Orthorhombic Hf3AlP from first principles

Hf3AlP was derived from Hf3AlN (Cmcm) by replacing N by P.

The DFT code relaxed the cell in r2SCAN, with the DFT code's soft PAW datasets, plane waves to 500 eV, Gaussian smearing of 0.1 eV. A copy was also relaxed with the hybrid HSE06, PBEsol and the machine-learned potential PET-OMat-S.

Computing times, on virtual CPUs of a shared AMD EPYC server
Method | k-points | One run
r2SCAN | 11×11×4 | 98 s on 2 CPUs
PBEsol | 11×11×4 | 95 s on 1 CPU
r2SCAN+SOC | 11×11×4 | 88 s on 16 CPUs
HSE06 | 10×10×4 | 50 s on 16 CPUs
PET-OMat-S | n/a | under 1 s on 1 CPU
One run is the wall time to compute the 10-atom cell from scratch, at fixed geometry with those k-points, plus any analysis of its bands, orbitals and charges, which differs between methods.

The formation energy's elemental references include orthorhombic P. HSE06 tends to make a metal's bands too wide and its moments too large, so a GGA is often nearer to measurement. The density of states is a broadened average over interpolated bands, and can be 20% or more from the value at the Fermi level itself.

Orthorhombic, Cmcm (No. 63), with a = 3.560 Å, b = 11.652 Å, c = 9.506 Å
P 4a (0, 0, 0)
Al 4c (0, 0.2537, 1/4)
Hf 4c (0, 0.0541, 3/4), 8f (0, 0.6444, 0.054)

Property | r2SCAN | HSE06 | PBEsol | PET-OMat-S
Formation energy (eV/atom) | −0.711 | −0.726 | −0.665 | −0.649
Volume per atom (Å³) | 19.71 | 19.81 | 19.29 | 19.85
Bulk modulus (GPa) | 127 | n/a | 126 | 120
Density of states at E_F (states/eV per atom) | 0.62 | 0.51 | 0.67 | n/a
Shear modulus (GPa) | 59 | n/a | 54 | 47
Debye temperature from elasticity (K) | 299 | n/a | 286 | 269
Highest phonon at Γ (cm⁻¹) | n/a | n/a | 457 | 441

It has no band gap in r2SCAN, and the states at the Fermi level are mainly Hf d. It has none in HSE06 either.

At 0 K, PBEsol finds no imaginary vibration at the zone centre.